CrP2 (P-6m2)

This crystal was modelled from CrN2 (P-6m2) by replacing N by P.

Structure relaxed by r2SCAN in the program VASP. Also run on that structure: RPA@r2SCAN (VASP). Relaxed separately: the hybrid HSE06 (VASP) and PBEsol (Quantum ESPRESSO).

Computing times, on virtual CPUs of a shared Intel Xeon server
Method | k-points | One run
r2SCAN (VASP) | 10×10×7 | not given
r2SCAN (GPAW) | 10×10×7 | 1.8 min on 2 CPUs
PBEsol (Quantum ESPRESSO) | 10×10×7 | not given
SCAN (GPAW) | 10×10×7 | 1.8 min on 2 CPUs
HSE06 (VASP) | 5×5×3 | not given
RPA@r2SCAN (VASP) | n/a | not given
PBEsol+DMFT (w2dynamics) | 22×22×14 | not given
One run is the wall time to compute the 3-atom cell from scratch, at fixed geometry with those k-points, plus any analysis of its bands, orbitals and charges, which differs between methods. Semilocal runs correct the energies, forces and stresses of HSE06 (VASP) for a coarse k-mesh, and a single run's time leaves them out. The RPA's time for a cell covers about twenty starts of its program, on the primitive cell and several k-meshes, which count as one run. DMFT's k-points and times are for primitive cells, which can have fewer atoms, and one run covers its bands and all the iterations of its loop.

The properties listed below are for a state with no moment on Cr. The formation energy's elemental references include orthorhombic P. The RPA's numerical error is about 5 meV per atom in a crystal with a clear gap and 15 in one without, or at times three times that, so it doesn't resolve smaller differences. Its formation energies count from magnetic elements whose own energies can be 0.1 to 0.2 eV per atom off. The HSE06 k-mesh is coarse, which can put its gap about 0.1 eV off.

The crystal is hexagonal (P-6m2). Its primitive cell in extended XYZ format, in Å:
3
Lattice="3.1976 0 0 -1.5988 2.7692 0 0 0 4.8694" pbc="T T T"
P 0 1.846 1.347
P 0 1.846 3.522
Cr 0 0 0

Cr has 6 P at 2.29 Å.

Property | r2SCAN | HSE06 | PBEsol | RPA@r2SCAN
Band gap (eV) | 0.21 | 0.50 | 0.00 | n/a
Formation energy (eV/atom) | −0.290 | −0.047 | −0.448 | −0.354
Volume per atom (Å³) | 14.37 | 13.81 | 13.94 | n/a
Bulk modulus (GPa) | 147 | n/a | 149 | n/a
Harmonic-mean electron mass (m_e) | n/a | 0.610 | n/a | n/a
Harmonic-mean hole mass (m_e) | n/a | 0.47 | n/a | n/a

The r2SCAN gap is so narrow that the bands may be crossed or inverted. Dynamical mean-field theory (PBEsol+DMFT in w2dynamics; U = 5.7 eV and J = 0.7 eV on Cr d; a static U of 2 eV on P p) describes the paramagnet at 600 K. Such results depend on U and J, and a gap is typically 0.6 eV off. The paramagnet is an insulator, whose states are 77% Cr d just below the gap and 76% just above. It has a gap of about 0.2 eV and no large unscreened d moment.

A sample of this composition has been made, with a cell that fits C2/m (Jeitschko and Donohue, 1973).

At 0 K, PBEsol finds no imaginary vibration at the zone centre.